Trigonal Hg2PtCu3 from first principles

This crystal was derived from AuCu (P4/mmm) by replacing Au by Pd, then replacing 66.7% of the Pd by Hg in an ordered pattern, then replacing Pd by Pt.

Method
The geometry is from r2SCAN (our DFT code, 500 eV cutoff) under symmetry constraints. Values from the hybrid HSE06 (our DFT code) and PBEsol (our DFT code) follow a separate relaxation.

Computing times, on virtual CPUs of a shared AMD EPYC server
Method | k-points | One run
r2SCAN (our DFT code) | 9×9×7 | 38 s on 1 CPU
PBEsol (our DFT code) | 9×9×7 | 32 s on 1 CPU
mTASK (VASP) | 9×9×7 | not given
r2SCAN+SOC (our DFT code) | 9×9×7 | 84 s on 2 CPUs
HSEsol+SOC (our DFT code) | 7×7×6 | 69 s on 16 CPUs
HSE06 (our DFT code) | 7×7×6 | 32 s on 4 CPUs
One run is the wall time to compute the 6-atom cell from scratch, at fixed geometry with those k-points, plus any analysis of its bands, orbitals and charges, which differs between methods.

HSE06 tends to make a metal's bands too wide and its moments too large, so a GGA is often nearer to measurement. The density of states is a broadened average over interpolated bands, and can be 20% or more from the value at the Fermi level itself.

Structure
The crystal is trigonal (P-3m1). Its primitive cell in POSCAR format:
Hg2PtCu3
1.0
3.1032 0 3.1032
0 3.1032 3.1032
-3.1272 -3.1272 3.1272
Cu Hg Pt
3 2 1
Direct
0 0 0
0.3333 0.3333 0.328
0.6667 0.6667 0.672
0.3333 0.3333 0.8146
0.6667 0.6667 0.1854
0 0 0.5

Properties
Formation energy (eV/atom): r2SCAN gives 0.048, HSE06 gives −0.052, PBEsol gives 0.020
Volume per atom (Å³): r2SCAN gives 15.06, HSE06 gives 15.29, PBEsol gives 14.73
Bulk modulus (GPa): PBEsol gives 152
Density of states at E_F (states/eV per atom): r2SCAN gives 0.31, HSE06 gives 0.25, PBEsol gives 0.32
Highest phonon at Γ (cm⁻¹): r2SCAN gives 170, HSE06 gives 169, PBEsol gives 178

It has no band gap in r2SCAN. It has none in HSEsol+SOC or HSE06 either. Local-orbital PBEsol in the program SIESTA disagrees on the formation energy, giving −0.237 eV/atom.

Stability
At 0 K, r2SCAN finds no imaginary vibration at the zone centre, though HSE06 finds almost no stiffness against one strain. In r2SCAN it is unstable against its elements.